Computed properties of TaTi3Zn2Si2 (Cmme)

This crystal was built from Ti2ZnSi (Pmmm; itself made from TiGa by substitution) by replacing 25% of the Ti by Ta in an ordered pattern, then rearranging the Si and Zn atoms into a pattern of space group Cmme.

How was it computed?
We optimised the atoms and lattice with plane-wave PBEsol in VASP, keeping the symmetry. For comparison we relaxed it with the machine-learned potential PET-MAD-S 1.6.

Computing times, on virtual CPUs of a shared server
Method | k-points | One run
PBEsol (VASP) | 6×5×5 | 2.5 min on 4 CPUs
PET-MAD-S 1.6 | n/a | under 1 s on 1 CPU
One run is the wall time to compute the 16-atom cell from scratch, at fixed geometry with those k-points, plus any analysis of its bands, orbitals and charges, which differs between methods.

The density of states is a broadened average over interpolated bands, and can be 20% or more from the value at the Fermi level itself.

Where are the atoms?
Orthorhombic, Cmme (No. 67), with a = 7.748 Å, b = 10.982 Å, c = 5.483 Å
Si 8j (1/4, 0.1239, 0)
Zn 8k (1/4, 0.1237, 1/2)
Ta 4g (0, 1/4, 0.241)
Ti 4g (0, 1/4, 0.747), 8m (0, 0.5005, 0.246)

What does the calculation predict?
Property | Method and value
Formation energy (eV/atom) | PBEsol gives −0.393, PET-MAD-S 1.6 gives −0.392
Volume per atom (Å³) | PBEsol gives 14.58, PET-MAD-S 1.6 gives 14.93
Density of states within 0.4 eV of E_F (states/eV per atom) | PBEsol gives 0.64

It has no band gap in PBEsol, and the states at the Fermi level are mainly Ti d.

What is known of its stability?
At 0 K, PET-MAD-S 1.6 finds it unstable against strain. In PBEsol another ordering, of space group Cmcm, lies 18 meV/atom lower.